Relaxed structures: NaYF4

In NaYF4, one Y atom in 4 was replaced by Sc or Ti. All runs used one cell of 24 atoms, in which the atoms and the lattice relaxed.

Sc substituting for Y in NaYF4 (R-3m), 1 in 4, relaxed in PBE (Quantum ESPRESSO) (doubtful):
{"group": "R-3m", "cell": {"a": 7.813, "c": 18.975}, "sites": [["F", "6c", 0, 0, 0.1042], ["F", "6c", 0, 0, 0.3627], ["F", "18h", 0.0057, 0.5028, 0.6406], ["F", "18h", 0.0071, 0.5035, 0.8862], ["Na", "3b", 0, 0, 0.5], ["Na", "9d", 0, 0.5, 0.5], ["Sc", "3a", 0, 0, 0], ["Y", "9e", 0, 0.5, 0]]}

Ti substituting for Y in NaYF4 (R-3m), 1 in 4, spin-polarized, relaxed in PBE (Quantum ESPRESSO) (doubtful):
{"group": "R-3m", "cell": {"a": 7.779, "c": 18.952}, "sites": [["F", "6c", 0, 0, 0.1021], ["F", "6c", 0, 0, 0.3624], ["F", "18h", 0.0074, 0.5037, 0.886], ["F", "18h", 0.0081, 0.5041, 0.6397], ["Na", "3b", 0, 0, 0.5], ["Na", "9d", 0, 0.5, 0.5], ["Ti", "3a", 0, 0, 0], ["Y", "9e", 0, 0.5, 0]]}
